Relaxed structures: Nb2Co4AlGa

The Al and Nb atoms of Nb2Co4AlGa were arranged in different patterns on the sites that they share. All patterns used one cell of 16 atoms with 6 of these sites, and the atoms and the lattice relaxed.

Nb2Co4AlGa (P4/mmm), P4/mmm order with 100% unlike pairs, spin-polarized, relaxed in r2SCAN (VASP):
{"group": "P4/mmm", "cell": {"a": 4.192, "c": 5.92}, "sites": [["Al", "1c", 0.5, 0.5, 0], ["Co", "4i", 0, 0.5, 0.2483], ["Ga", "1b", 0, 0, 0.5], ["Nb", "1a", 0, 0, 0], ["Nb", "1d", 0.5, 0.5, 0.5]]}

Nb2Co4AlGa (P4/mmm), P4/mmm order with 100% unlike pairs, spin-polarized, relaxed in PBEsol (VASP):
{"group": "P4/mmm", "cell": {"a": 4.162, "c": 5.881}, "sites": [["Al", "1c", 0.5, 0.5, 0], ["Co", "4i", 0, 0.5, 0.2485], ["Ga", "1b", 0, 0, 0.5], ["Nb", "1a", 0, 0, 0], ["Nb", "1d", 0.5, 0.5, 0.5]]}

Nb2Co4AlGa (P4/mmm), P4/mmm order with 67% unlike pairs, spin-polarized, relaxed in r2SCAN (VASP):
{"group": "P4/mmm", "cell": {"a": 4.194, "c": 5.985}, "sites": [["Al", "1a", 0, 0, 0], ["Co", "4i", 0, 0.5, 0.2476], ["Ga", "1b", 0, 0, 0.5], ["Nb", "1c", 0.5, 0.5, 0], ["Nb", "1d", 0.5, 0.5, 0.5]]}

Nb2Co4AlGa (P4/mmm), P4/mmm order with 67% unlike pairs, spin-polarized, relaxed in PBEsol (VASP):
{"group": "P4/mmm", "cell": {"a": 4.153, "c": 5.914}, "sites": [["Al", "1a", 0, 0, 0], ["Co", "4i", 0, 0.5, 0.2477], ["Ga", "1b", 0, 0, 0.5], ["Nb", "1c", 0.5, 0.5, 0], ["Nb", "1d", 0.5, 0.5, 0.5]]}

Nb2Co4AlGa (I-4m2), relaxed in PBEsol (VASP):
{"group": "I-4m2", "cell": {"a": 5.517, "c": 13.232}, "sites": [["Al", "2a", 0, 0, 0], ["Al", "2c", 0, 0.5, 0.25], ["Co", "16j", 0.2414, 0.2462, 0.1333], ["Ga", "4e", 0, 0, 0.2575], ["Nb", "2b", 0, 0, 0.5], ["Nb", "2d", 0, 0.5, 0.75], ["Nb", "4f", 0, 0.5, 0.5035]]}

Nb2Co4AlGa (P4/mmm), P4/mmm order with 33% unlike pairs, relaxed in r2SCAN (VASP):
{"group": "P4/mmm", "cell": {"a": 3.919, "c": 6.562}, "sites": [["Al", "1d", 0.5, 0.5, 0.5], ["Co", "4i", 0, 0.5, 0.276], ["Ga", "1b", 0, 0, 0.5], ["Nb", "1a", 0, 0, 0], ["Nb", "1c", 0.5, 0.5, 0]]}

Nb2Co4AlGa (P4/mmm), P4/mmm order with 33% unlike pairs, relaxed in PBEsol (VASP):
{"group": "P4/mmm", "cell": {"a": 3.906, "c": 6.53}, "sites": [["Al", "1d", 0.5, 0.5, 0.5], ["Co", "4i", 0, 0.5, 0.2739], ["Ga", "1b", 0, 0, 0.5], ["Nb", "1a", 0, 0, 0], ["Nb", "1c", 0.5, 0.5, 0]]}
